Relaxed structures: MgRu2Ge2

In MgRu2Ge2, one Ru atom in 12 was replaced by Fe, Pt or Au. All runs used one cell of 30 atoms, in which the atoms and the lattice relaxed.

MgRu2Ge2 (P4/mbm), relaxed in r2SCAN+rVV10:
{"group": "P4/mbm", "cell": {"a": 7.107, "c": 2.918}, "sites": [["Ge", "4g", 0.1432, 0.3568, 0], ["Mg", "2a", 0, 0, 0], ["Ru", "4h", 0.1515, 0.6515, 0.5]]}

Fe substituting for Ru in MgRu2Ge2 (P4/mbm), 1 in 12, relaxed in r2SCAN:
{"group": "Amm2", "cell": {"a": 8.747, "b": 10.098, "c": 9.999}, "sites": [["Fe", "2a", 0, 0, 0.644], ["Ge", "2b", 0.5, 0, 0.141], ["Ge", "2b", 0.5, 0, 0.8556], ["Ge", "4c", 0.1553, 0, 0.8523], ["Ge", "4c", 0.1728, 0, 0.1425], ["Ge", "4e", 0.5, 0.1435, 0.5018], ["Ge", "8f", 0.1625, 0.1419, 0.5031], ["Mg", "4e", 0.5, 0.2482, 0.25], ["Mg", "8f", 0.1673, 0.2483, 0.2523], ["Ru", "2a", 0, 0, 0.3459], ["Ru", "4c", 0.3299, 0, 0.6532], ["Ru", "4c", 0.3339, 0, 0.3508], ["Ru", "4d", 0, 0.1514, 0.0061], ["Ru", "8f", 0.3327, 0.1519, 0.9946]]}

Fe substituting for Ru in MgRu2Ge2 (P4/mbm), 1 in 12, relaxed in PBEsol:
{"group": "Amm2", "cell": {"a": 8.694, "b": 10.079, "c": 9.989}, "sites": [["Fe", "2a", 0, 0, 0.6453], ["Ge", "2b", 0.5, 0, 0.1416], ["Ge", "2b", 0.5, 0, 0.8557], ["Ge", "4c", 0.1574, 0, 0.8521], ["Ge", "4c", 0.1709, 0, 0.1425], ["Ge", "4e", 0.5, 0.1437, 0.5012], ["Ge", "8f", 0.1628, 0.142, 0.5033], ["Mg", "4e", 0.5, 0.2486, 0.2499], ["Mg", "8f", 0.1672, 0.2482, 0.2523], ["Ru", "2a", 0, 0, 0.3465], ["Ru", "4c", 0.3306, 0, 0.6527], ["Ru", "4c", 0.3336, 0, 0.3504], ["Ru", "4d", 0, 0.1515, 0.0038], ["Ru", "8f", 0.3326, 0.1519, 0.9958]]}

Fe substituting for Ru in MgRu2Ge2 (P4/mbm), 1 in 12, relaxed in r2SCAN+rVV10:
{"group": "Amm2", "cell": {"a": 8.725, "b": 10.071, "c": 9.971}, "sites": [["Fe", "2a", 0, 0, 0.6441], ["Ge", "2b", 0.5, 0, 0.1409], ["Ge", "2b", 0.5, 0, 0.8555], ["Ge", "4c", 0.1551, 0, 0.8523], ["Ge", "4c", 0.1731, 0, 0.1425], ["Ge", "4e", 0.5, 0.1436, 0.5019], ["Ge", "8f", 0.1625, 0.1419, 0.5031], ["Mg", "4e", 0.5, 0.2481, 0.25], ["Mg", "8f", 0.1673, 0.2483, 0.2523], ["Ru", "2a", 0, 0, 0.3457], ["Ru", "4c", 0.3298, 0, 0.6534], ["Ru", "4c", 0.3339, 0, 0.3508], ["Ru", "4d", 0, 0.1515, 0.0065], ["Ru", "8f", 0.3327, 0.152, 0.9944]]}

Pt substituting for Ru in MgRu2Ge2 (P4/mbm), 1 in 12, relaxed in r2SCAN:
{"group": "Amm2", "cell": {"a": 8.745, "b": 10.099, "c": 10.172}, "sites": [["Ge", "2b", 0.5, 0, 0.1446], ["Ge", "2b", 0.5, 0, 0.8565], ["Ge", "4c", 0.1682, 0, 0.1442], ["Ge", "4c", 0.1716, 0, 0.8634], ["Ge", "4e", 0.5, 0.1426, 0.5014], ["Ge", "8f", 0.1684, 0.1451, 0.4938], ["Mg", "4e", 0.5, 0.2493, 0.2519], ["Mg", "8f", 0.1675, 0.248, 0.7462], ["Pt", "2a", 0, 0, 0.6627], ["Ru", "2a", 0, 0, 0.3473], ["Ru", "4c", 0.3276, 0, 0.6499], ["Ru", "4c", 0.3342, 0, 0.3489], ["Ru", "4d", 0, 0.1514, 0.0025], ["Ru", "8f", 0.3345, 0.1515, 0.0011]]}

Pt substituting for Ru in MgRu2Ge2 (P4/mbm), 1 in 12, relaxed in PBEsol:
{"group": "Amm2", "cell": {"a": 8.692, "b": 10.091, "c": 10.149}, "sites": [["Ge", "2b", 0.5, 0, 0.1449], ["Ge", "2b", 0.5, 0, 0.8564], ["Ge", "4c", 0.1678, 0, 0.1444], ["Ge", "4c", 0.1712, 0, 0.8629], ["Ge", "4e", 0.5, 0.1429, 0.5017], ["Ge", "8f", 0.1685, 0.1454, 0.4938], ["Mg", "4e", 0.5, 0.2493, 0.2521], ["Mg", "8f", 0.1675, 0.2481, 0.7463], ["Pt", "2a", 0, 0, 0.6605], ["Ru", "2a", 0, 0, 0.3476], ["Ru", "4c", 0.3278, 0, 0.6504], ["Ru", "4c", 0.3343, 0, 0.349], ["Ru", "4d", 0, 0.1513, 0.0019], ["Ru", "8f", 0.3346, 0.1514, 0.0014]]}

Pt substituting for Ru in MgRu2Ge2 (P4/mbm), 1 in 12, relaxed in r2SCAN+rVV10:
{"group": "Amm2", "cell": {"a": 8.722, "b": 10.074, "c": 10.143}, "sites": [["Ge", "2b", 0.5, 0, 0.1447], ["Ge", "2b", 0.5, 0, 0.8565], ["Ge", "4c", 0.1681, 0, 0.1441], ["Ge", "4c", 0.1715, 0, 0.8631], ["Ge", "4e", 0.5, 0.1426, 0.5015], ["Ge", "8f", 0.1683, 0.1451, 0.4939], ["Mg", "4e", 0.5, 0.2493, 0.252], ["Mg", "8f", 0.1675, 0.2481, 0.7464], ["Pt", "2a", 0, 0, 0.6619], ["Ru", "2a", 0, 0, 0.3471], ["Ru", "4c", 0.3277, 0, 0.6502], ["Ru", "4c", 0.3342, 0, 0.3489], ["Ru", "4d", 0, 0.1514, 0.0022], ["Ru", "8f", 0.3345, 0.1516, 0.0012]]}

Au substituting for Ru in MgRu2Ge2 (P4/mbm), 1 in 12, relaxed in r2SCAN:
{"group": "Amm2", "cell": {"a": 8.756, "b": 10.133, "c": 10.228}, "sites": [["Au", "2a", 0, 0, 0.6647], ["Ge", "2b", 0.5, 0, 0.1479], ["Ge", "2b", 0.5, 0, 0.8577], ["Ge", "4c", 0.1679, 0, 0.1442], ["Ge", "4c", 0.1789, 0, 0.8674], ["Ge", "4e", 0.5, 0.1416, 0.5047], ["Ge", "8f", 0.1711, 0.1478, 0.4883], ["Mg", "4e", 0.5, 0.2491, 0.2555], ["Mg", "8f", 0.1685, 0.2475, 0.7428], ["Ru", "2a", 0, 0, 0.3453], ["Ru", "4c", 0.3212, 0, 0.6493], ["Ru", "4c", 0.3347, 0, 0.35], ["Ru", "4d", 0, 0.1509, 0.9992], ["Ru", "8f", 0.3361, 0.1513, 0.0049]]}

Au substituting for Ru in MgRu2Ge2 (P4/mbm), 1 in 12, relaxed in PBEsol:
{"group": "Amm2", "cell": {"a": 8.699, "b": 10.125, "c": 10.202}, "sites": [["Au", "2a", 0, 0, 0.662], ["Ge", "2b", 0.5, 0, 0.1478], ["Ge", "2b", 0.5, 0, 0.8573], ["Ge", "4c", 0.1675, 0, 0.1446], ["Ge", "4c", 0.1775, 0, 0.8669], ["Ge", "4e", 0.5, 0.142, 0.5047], ["Ge", "8f", 0.1711, 0.148, 0.4884], ["Mg", "4e", 0.5, 0.2491, 0.2554], ["Mg", "8f", 0.1686, 0.2475, 0.7428], ["Ru", "2a", 0, 0, 0.3464], ["Ru", "4c", 0.3222, 0, 0.65], ["Ru", "4c", 0.3348, 0, 0.35], ["Ru", "4d", 0, 0.1509, 0.9993], ["Ru", "8f", 0.336, 0.1512, 0.0049]]}

Au substituting for Ru in MgRu2Ge2 (P4/mbm), 1 in 12, relaxed in r2SCAN+rVV10:
{"group": "Amm2", "cell": {"a": 8.732, "b": 10.107, "c": 10.196}, "sites": [["Au", "2a", 0, 0, 0.6643], ["Ge", "2b", 0.5, 0, 0.1477], ["Ge", "2b", 0.5, 0, 0.8575], ["Ge", "4c", 0.1679, 0, 0.1442], ["Ge", "4c", 0.1787, 0, 0.8672], ["Ge", "4e", 0.5, 0.1416, 0.5046], ["Ge", "8f", 0.1709, 0.1477, 0.4885], ["Mg", "4e", 0.5, 0.2491, 0.2554], ["Mg", "8f", 0.1685, 0.2476, 0.743], ["Ru", "2a", 0, 0, 0.3455], ["Ru", "4c", 0.3216, 0, 0.6495], ["Ru", "4c", 0.3346, 0, 0.3498], ["Ru", "4d", 0, 0.1509, 0.9992], ["Ru", "8f", 0.3361, 0.1514, 0.0048]]}
